Relaxed structures: C6H10Br2HgN2S4

Hydrostatic pressure was applied to C6H10Br2HgN2S4. The atoms and the lattice relaxed at each pressure.

C6H10Br2HgN2S4 (P-1), relaxed in HSE06+D3 (VASP):
{"group": "P-1", "cell": {"a": 7.698, "b": 8.995, "c": 11.089, "alpha": 82.8, "beta": 72.72, "gamma": 80.9}, "sites": [["Br", "2i", 0.272, 0.1949, 0.0365], ["Br", "2i", 0.3481, 0.2934, 0.3859], ["C", "2i", 0.1022, 0.6375, 0.1166], ["C", "2i", 0.2506, 0.8469, 0.5009], ["C", "2i", 0.251, 0.822, 0.9367], ["C", "2i", 0.3116, 0.6564, 0.9125], ["C", "2i", 0.4568, 0.6831, 0.3299], ["C", "2i", 0.4793, 0.8508, 0.304], ["H", "2i", 0.1525, 0.8752, 0.8864], ["H", "2i", 0.1919, 0.4573, 0.0096], ["H", "2i", 0.3033, 0.6343, 0.8201], ["H", "2i", 0.3672, 0.8856, 0.9132], ["H", "2i", 0.3755, 0.0344, 0.4245], ["H", "2i", 0.3766, 0.1331, 0.7183], ["H", "2i", 0.4266, 0.9032, 0.2253], ["H", "2i", 0.4295, 0.3836, 0.6409], ["H", "2i", 0.4408, 0.6369, 0.2483], ["H", "2i", 0.4531, 0.6224, 0.916], ["Hg", "2i", 0.0961, 0.2823, 0.2684], ["N", "2i", 0.1885, 0.5708, 0.0124], ["N", "2i", 0.3746, 0.9217, 0.4189], ["S", "2i", 0.0326, 0.438, 0.748], ["S", "2i", 0.1065, 0.9205, 0.6328], ["S", "2i", 0.139, 0.8233, 0.1049], ["S", "2i", 0.2503, 0.6696, 0.46]]}

C6H10Br2HgN2S4 (P-1), relaxed in rVV10 (our DFT code):
{"group": "P-1", "cell": {"a": 7.555, "b": 8.923, "c": 10.88, "alpha": 83.58, "beta": 73.63, "gamma": 81.56}, "sites": [["Br", "2i", 0.2731, 0.1923, 0.0339], ["Br", "2i", 0.3554, 0.3071, 0.3921], ["C", "2i", 0.0944, 0.6419, 0.1226], ["C", "2i", 0.251, 0.8246, 0.9362], ["C", "2i", 0.256, 0.8597, 0.4946], ["C", "2i", 0.3112, 0.6558, 0.915], ["C", "2i", 0.4589, 0.6905, 0.3179], ["C", "2i", 0.4889, 0.8593, 0.2935], ["H", "2i", 0.15, 0.8762, 0.884], ["H", "2i", 0.1851, 0.4557, 0.0146], ["H", "2i", 0.3054, 0.6293, 0.8203], ["H", "2i", 0.3629, 0.1275, 0.7285], ["H", "2i", 0.37, 0.8891, 0.9131], ["H", "2i", 0.3924, 0.0465, 0.4186], ["H", "2i", 0.4278, 0.38, 0.6512], ["H", "2i", 0.4344, 0.9145, 0.2136], ["H", "2i", 0.4387, 0.6457, 0.2339], ["H", "2i", 0.4541, 0.6221, 0.923], ["Hg", "2i", 0.0869, 0.2804, 0.276], ["N", "2i", 0.1814, 0.5716, 0.0165], ["N", "2i", 0.3869, 0.9324, 0.4121], ["S", "2i", 0.0451, 0.4324, 0.7388], ["S", "2i", 0.1127, 0.9364, 0.6308], ["S", "2i", 0.1355, 0.8319, 0.1095], ["S", "2i", 0.2455, 0.6802, 0.4514]]}

C6H10Br2HgN2S4 (P-1), relaxed in r2SCAN+D3(BJ) (our DFT code):
{"group": "P-1", "cell": {"a": 7.549, "b": 8.903, "c": 10.945, "alpha": 82.89, "beta": 73.34, "gamma": 80.55}, "sites": [["Br", "2i", 0.2742, 0.1921, 0.0329], ["Br", "2i", 0.35, 0.2977, 0.3862], ["C", "2i", 0.0993, 0.6396, 0.1173], ["C", "2i", 0.2503, 0.8517, 0.5014], ["C", "2i", 0.2512, 0.8238, 0.9344], ["C", "2i", 0.3118, 0.6557, 0.9114], ["C", "2i", 0.4574, 0.6815, 0.3302], ["C", "2i", 0.4825, 0.8503, 0.3029], ["H", "2i", 0.1472, 0.8772, 0.8855], ["H", "2i", 0.1859, 0.4566, 0.0089], ["H", "2i", 0.3052, 0.6326, 0.8175], ["H", "2i", 0.3691, 0.8876, 0.9093], ["H", "2i", 0.3704, 0.1356, 0.7207], ["H", "2i", 0.3829, 0.0376, 0.4245], ["H", "2i", 0.4258, 0.9038, 0.2241], ["H", "2i", 0.4298, 0.3867, 0.6363], ["H", "2i", 0.4423, 0.6335, 0.2477], ["H", "2i", 0.4546, 0.6196, 0.9182], ["Hg", "2i", 0.0888, 0.281, 0.2677], ["N", "2i", 0.183, 0.5716, 0.0112], ["N", "2i", 0.3802, 0.9237, 0.4195], ["S", "2i", 0.0382, 0.4356, 0.7458], ["S", "2i", 0.1054, 0.9298, 0.6344], ["S", "2i", 0.142, 0.8268, 0.106], ["S", "2i", 0.2429, 0.673, 0.4598]]}

C6H10Br2HgN2S4 (P-1), at 1.5 GPa, relaxed in HSE06+D3 (VASP):
{"group": "P-1", "cell": {"a": 7.368, "b": 8.741, "c": 10.663, "alpha": 83.15, "beta": 73.53, "gamma": 80.64}, "sites": [["Br", "2i", 0.2728, 0.1887, 0.0348], ["Br", "2i", 0.3475, 0.3032, 0.3954], ["C", "2i", 0.1006, 0.64, 0.1179], ["C", "2i", 0.2561, 0.8255, 0.9319], ["C", "2i", 0.2578, 0.8558, 0.4942], ["C", "2i", 0.3169, 0.6547, 0.9077], ["C", "2i", 0.4597, 0.6821, 0.3174], ["C", "2i", 0.4941, 0.8519, 0.2919], ["H", "2i", 0.154, 0.8816, 0.8788], ["H", "2i", 0.1915, 0.4524, 0.0083], ["H", "2i", 0.3066, 0.6313, 0.8121], ["H", "2i", 0.3543, 0.1389, 0.7287], ["H", "2i", 0.3782, 0.8886, 0.9083], ["H", "2i", 0.3953, 0.0432, 0.416], ["H", "2i", 0.4236, 0.3929, 0.6538], ["H", "2i", 0.4359, 0.6389, 0.2328], ["H", "2i", 0.4424, 0.909, 0.2092], ["H", "2i", 0.4644, 0.6182, 0.9118], ["Hg", "2i", 0.0881, 0.2774, 0.2734], ["N", "2i", 0.189, 0.5692, 0.0109], ["N", "2i", 0.3889, 0.9282, 0.4096], ["S", "2i", 0.0391, 0.4343, 0.7423], ["S", "2i", 0.1133, 0.9341, 0.631], ["S", "2i", 0.1405, 0.8302, 0.1051], ["S", "2i", 0.2478, 0.6751, 0.4531]]}

C6H10Br2HgN2S4 (P-1), at 1.5 GPa, relaxed in rVV10 (our DFT code):
{"group": "P-1", "cell": {"a": 7.288, "b": 8.724, "c": 10.628, "alpha": 83.67, "beta": 74.02, "gamma": 80.65}, "sites": [["Br", "2i", 0.2771, 0.1871, 0.032], ["Br", "2i", 0.3521, 0.3107, 0.4001], ["C", "2i", 0.0967, 0.6433, 0.1197], ["C", "2i", 0.2554, 0.8259, 0.9284], ["C", "2i", 0.2588, 0.865, 0.4914], ["C", "2i", 0.3166, 0.6525, 0.907], ["C", "2i", 0.4587, 0.6853, 0.3119], ["C", "2i", 0.4988, 0.8551, 0.287], ["H", "2i", 0.1486, 0.88, 0.8764], ["H", "2i", 0.1873, 0.4505, 0.0104], ["H", "2i", 0.3073, 0.6253, 0.811], ["H", "2i", 0.3462, 0.139, 0.7338], ["H", "2i", 0.3791, 0.8898, 0.9031], ["H", "2i", 0.4066, 0.0497, 0.4132], ["H", "2i", 0.4261, 0.3929, 0.6571], ["H", "2i", 0.4328, 0.6424, 0.2263], ["H", "2i", 0.4454, 0.9143, 0.2045], ["H", "2i", 0.4658, 0.6157, 0.9137], ["Hg", "2i", 0.0819, 0.276, 0.2769], ["N", "2i", 0.184, 0.5693, 0.0117], ["N", "2i", 0.3963, 0.9339, 0.4067], ["S", "2i", 0.0463, 0.4283, 0.738], ["S", "2i", 0.1156, 0.947, 0.6308], ["S", "2i", 0.1407, 0.8365, 0.1053], ["S", "2i", 0.2393, 0.6832, 0.4488]]}

C6H10Br2HgN2S4 (P-1), at 1.5 GPa, relaxed in r2SCAN+D3(BJ) (our DFT code):
{"group": "P-1", "cell": {"a": 7.275, "b": 8.69, "c": 10.579, "alpha": 82.73, "beta": 74.01, "gamma": 80.2}, "sites": [["Br", "2i", 0.2763, 0.1867, 0.033], ["Br", "2i", 0.3464, 0.305, 0.3958], ["C", "2i", 0.0984, 0.6401, 0.1182], ["C", "2i", 0.2538, 0.8269, 0.9295], ["C", "2i", 0.2591, 0.8598, 0.4935], ["C", "2i", 0.3163, 0.6546, 0.9066], ["C", "2i", 0.4596, 0.6798, 0.3184], ["C", "2i", 0.498, 0.8497, 0.2904], ["H", "2i", 0.1449, 0.8819, 0.8792], ["H", "2i", 0.1866, 0.4516, 0.0076], ["H", "2i", 0.3084, 0.6309, 0.8098], ["H", "2i", 0.3478, 0.1441, 0.731], ["H", "2i", 0.3756, 0.8918, 0.9032], ["H", "2i", 0.4047, 0.0442, 0.4137], ["H", "2i", 0.4262, 0.3974, 0.6479], ["H", "2i", 0.4365, 0.6353, 0.2334], ["H", "2i", 0.444, 0.9081, 0.2074], ["H", "2i", 0.4646, 0.6168, 0.9141], ["Hg", "2i", 0.081, 0.2735, 0.273], ["N", "2i", 0.184, 0.5695, 0.0095], ["N", "2i", 0.3957, 0.9285, 0.4086], ["S", "2i", 0.0435, 0.4349, 0.7411], ["S", "2i", 0.1161, 0.9424, 0.6307], ["S", "2i", 0.1436, 0.8313, 0.106], ["S", "2i", 0.2403, 0.6789, 0.4529]]}

C6H10Br2HgN2S4 (P-1), at 3 GPa, relaxed in HSE06+D3 (VASP):
{"group": "P-1", "cell": {"a": 7.164, "b": 8.586, "c": 10.463, "alpha": 83.37, "beta": 73.85, "gamma": 80.24}, "sites": [["Br", "2i", 0.2745, 0.1862, 0.0324], ["Br", "2i", 0.3457, 0.3074, 0.4019], ["C", "2i", 0.1016, 0.6422, 0.1163], ["C", "2i", 0.2579, 0.8606, 0.4926], ["C", "2i", 0.2603, 0.8278, 0.9269], ["C", "2i", 0.3216, 0.6537, 0.9026], ["C", "2i", 0.4589, 0.6801, 0.3134], ["C", "2i", 0.4995, 0.8511, 0.2877], ["H", "2i", 0.1545, 0.8855, 0.8734], ["H", "2i", 0.1924, 0.4498, 0.0053], ["H", "2i", 0.3101, 0.6295, 0.8055], ["H", "2i", 0.3439, 0.1437, 0.732], ["H", "2i", 0.3862, 0.8906, 0.9023], ["H", "2i", 0.4024, 0.0478, 0.4129], ["H", "2i", 0.422, 0.3997, 0.6582], ["H", "2i", 0.4308, 0.638, 0.2275], ["H", "2i", 0.4483, 0.9101, 0.2029], ["H", "2i", 0.4735, 0.6151, 0.9066], ["Hg", "2i", 0.0855, 0.2761, 0.2739], ["N", "2i", 0.1907, 0.5687, 0.0077], ["N", "2i", 0.3931, 0.9313, 0.4063], ["S", "2i", 0.0412, 0.4305, 0.7413], ["S", "2i", 0.1126, 0.9421, 0.632], ["S", "2i", 0.1439, 0.835, 0.1028], ["S", "2i", 0.2433, 0.6774, 0.4521]]}

C6H10Br2HgN2S4 (P-1), at 3 GPa, relaxed in rVV10 (our DFT code):
{"group": "P-1", "cell": {"a": 7.065, "b": 8.598, "c": 10.555, "alpha": 84.26, "beta": 73.76, "gamma": 80.34}, "sites": [["Br", "2i", 0.2807, 0.1862, 0.0275], ["Br", "2i", 0.3483, 0.3135, 0.408], ["C", "2i", 0.1019, 0.6455, 0.1152], ["C", "2i", 0.2555, 0.8686, 0.4926], ["C", "2i", 0.2607, 0.8271, 0.921], ["C", "2i", 0.3224, 0.651, 0.8985], ["C", "2i", 0.4562, 0.6842, 0.3099], ["C", "2i", 0.4997, 0.145, 0.7144], ["H", "2i", 0.1479, 0.8822, 0.8713], ["H", "2i", 0.1911, 0.4481, 0.005], ["H", "2i", 0.3083, 0.6229, 0.8029], ["H", "2i", 0.3391, 0.1413, 0.7371], ["H", "2i", 0.3886, 0.8908, 0.8928], ["H", "2i", 0.41, 0.0532, 0.4139], ["H", "2i", 0.4247, 0.3971, 0.661], ["H", "2i", 0.4269, 0.6417, 0.224], ["H", "2i", 0.4436, 0.9157, 0.2038], ["H", "2i", 0.4778, 0.6124, 0.9016], ["Hg", "2i", 0.0834, 0.2769, 0.274], ["N", "2i", 0.1884, 0.5685, 0.006], ["N", "2i", 0.3977, 0.9361, 0.4068], ["S", "2i", 0.0427, 0.4235, 0.7396], ["S", "2i", 0.1104, 0.953, 0.6345], ["S", "2i", 0.148, 0.8407, 0.0996], ["S", "2i", 0.2319, 0.6851, 0.4497]]}

C6H10Br2HgN2S4 (P-1), at 3 GPa, relaxed in r2SCAN+D3(BJ) (our DFT code):
{"group": "P-1", "cell": {"a": 7.106, "b": 8.551, "c": 10.373, "alpha": 82.6, "beta": 74.46, "gamma": 79.98}, "sites": [["Br", "2i", 0.2771, 0.1839, 0.0333], ["Br", "2i", 0.3439, 0.3084, 0.4023], ["C", "2i", 0.0996, 0.6399, 0.1177], ["C", "2i", 0.2561, 0.8291, 0.9261], ["C", "2i", 0.2634, 0.8649, 0.4894], ["C", "2i", 0.3198, 0.6543, 0.9026], ["C", "2i", 0.4618, 0.6771, 0.3146], ["C", "2i", 0.4928, 0.1523, 0.7153], ["H", "2i", 0.1434, 0.8856, 0.8754], ["H", "2i", 0.188, 0.4484, 0.0053], ["H", "2i", 0.3102, 0.6308, 0.8041], ["H", "2i", 0.3346, 0.15, 0.7355], ["H", "2i", 0.3804, 0.8947, 0.8987], ["H", "2i", 0.4179, 0.0479, 0.4073], ["H", "2i", 0.4239, 0.404, 0.6495], ["H", "2i", 0.4365, 0.6324, 0.2283], ["H", "2i", 0.4544, 0.9073, 0.1988], ["H", "2i", 0.4718, 0.6154, 0.91], ["Hg", "2i", 0.0776, 0.2682, 0.276], ["N", "2i", 0.1858, 0.5681, 0.0072], ["N", "2i", 0.4045, 0.9312, 0.4026], ["S", "2i", 0.0452, 0.4349, 0.7396], ["S", "2i", 0.1217, 0.9509, 0.6286], ["S", "2i", 0.1464, 0.8337, 0.1053], ["S", "2i", 0.2379, 0.6821, 0.4502]]}

C6H10Br2HgN2S4 (P-1), at 6 GPa, relaxed in HSE06+D3 (VASP):
{"group": "P-1", "cell": {"a": 6.877, "b": 8.383, "c": 10.202, "alpha": 83.2, "beta": 74.42, "gamma": 79.97}, "sites": [["Br", "2i", 0.2755, 0.1815, 0.0329], ["Br", "2i", 0.3425, 0.3135, 0.411], ["C", "2i", 0.1024, 0.6413, 0.1156], ["C", "2i", 0.2611, 0.831, 0.922], ["C", "2i", 0.2633, 0.869, 0.487], ["C", "2i", 0.3268, 0.6533, 0.8973], ["C", "2i", 0.4595, 0.6775, 0.3079], ["C", "2i", 0.4896, 0.1507, 0.7214], ["H", "2i", 0.1476, 0.8891, 0.8689], ["H", "2i", 0.1951, 0.4443, 0.0025], ["H", "2i", 0.3137, 0.6287, 0.7981], ["H", "2i", 0.3258, 0.1509, 0.7422], ["H", "2i", 0.3903, 0.8964, 0.895], ["H", "2i", 0.4207, 0.4077, 0.6604], ["H", "2i", 0.4243, 0.0531, 0.4038], ["H", "2i", 0.4282, 0.6345, 0.2205], ["H", "2i", 0.4564, 0.9102, 0.1917], ["H", "2i", 0.4853, 0.6144, 0.9014], ["Hg", "2i", 0.0816, 0.2682, 0.2775], ["N", "2i", 0.1934, 0.566, 0.0048], ["N", "2i", 0.4067, 0.9356, 0.3977], ["S", "2i", 0.044, 0.4314, 0.7389], ["S", "2i", 0.1204, 0.9553, 0.6292], ["S", "2i", 0.146, 0.8383, 0.1017], ["S", "2i", 0.2357, 0.684, 0.448]]}

C6H10Br2HgN2S4 (P-1), at 6 GPa, relaxed in rVV10 (our DFT code):
{"group": "P-1", "cell": {"a": 6.813, "b": 8.423, "c": 10.359, "alpha": 84.3, "beta": 73.98, "gamma": 79.95}, "sites": [["Br", "2i", 0.2815, 0.1831, 0.0273], ["Br", "2i", 0.3459, 0.318, 0.416], ["C", "2i", 0.1051, 0.645, 0.1129], ["C", "2i", 0.2578, 0.8747, 0.4895], ["C", "2i", 0.2632, 0.8288, 0.915], ["C", "2i", 0.3285, 0.6495, 0.8918], ["C", "2i", 0.4564, 0.682, 0.3056], ["C", "2i", 0.4929, 0.146, 0.7209], ["H", "2i", 0.1432, 0.8842, 0.8665], ["H", "2i", 0.1954, 0.4429, 0.001], ["H", "2i", 0.3113, 0.6208, 0.7952], ["H", "2i", 0.3257, 0.146, 0.7453], ["H", "2i", 0.3942, 0.8943, 0.8842], ["H", "2i", 0.4217, 0.4034, 0.6647], ["H", "2i", 0.4231, 0.639, 0.219], ["H", "2i", 0.4236, 0.058, 0.4076], ["H", "2i", 0.4471, 0.9161, 0.1963], ["H", "2i", 0.4905, 0.6098, 0.8933], ["Hg", "2i", 0.0819, 0.2723, 0.2761], ["N", "2i", 0.1929, 0.5658, 0.0018], ["N", "2i", 0.4061, 0.9397, 0.4011], ["S", "2i", 0.0422, 0.4225, 0.7388], ["S", "2i", 0.1137, 0.9627, 0.634], ["S", "2i", 0.1513, 0.8437, 0.0964], ["S", "2i", 0.2267, 0.6888, 0.4483]]}

C6H10Br2HgN2S4 (P-1), at 6 GPa, relaxed in r2SCAN+D3(BJ) (our DFT code):
{"group": "P-1", "cell": {"a": 6.896, "b": 8.364, "c": 10.083, "alpha": 82.22, "beta": 75.32, "gamma": 79.51}, "sites": [["Br", "2i", 0.2777, 0.1804, 0.0355], ["Br", "2i", 0.3408, 0.3137, 0.4087], ["C", "2i", 0.0996, 0.6393, 0.1178], ["C", "2i", 0.2565, 0.8327, 0.9228], ["C", "2i", 0.2689, 0.8721, 0.4836], ["C", "2i", 0.3238, 0.6545, 0.8991], ["C", "2i", 0.4638, 0.6742, 0.3095], ["C", "2i", 0.4838, 0.1539, 0.7238], ["H", "2i", 0.1382, 0.8902, 0.8713], ["H", "2i", 0.1899, 0.444, 0.0031], ["H", "2i", 0.3142, 0.6314, 0.7977], ["H", "2i", 0.3208, 0.1558, 0.7434], ["H", "2i", 0.3822, 0.9005, 0.8942], ["H", "2i", 0.4213, 0.4115, 0.6511], ["H", "2i", 0.4341, 0.0534, 0.3977], ["H", "2i", 0.4356, 0.6286, 0.2214], ["H", "2i", 0.4623, 0.907, 0.1869], ["H", "2i", 0.4804, 0.6145, 0.9079], ["Hg", "2i", 0.0715, 0.2605, 0.2806], ["N", "2i", 0.1875, 0.5663, 0.0051], ["N", "2i", 0.4142, 0.9357, 0.3937], ["S", "2i", 0.0486, 0.4356, 0.7371], ["S", "2i", 0.1301, 0.9621, 0.6253], ["S", "2i", 0.1471, 0.8368, 0.1057], ["S", "2i", 0.2351, 0.6866, 0.4465]]}
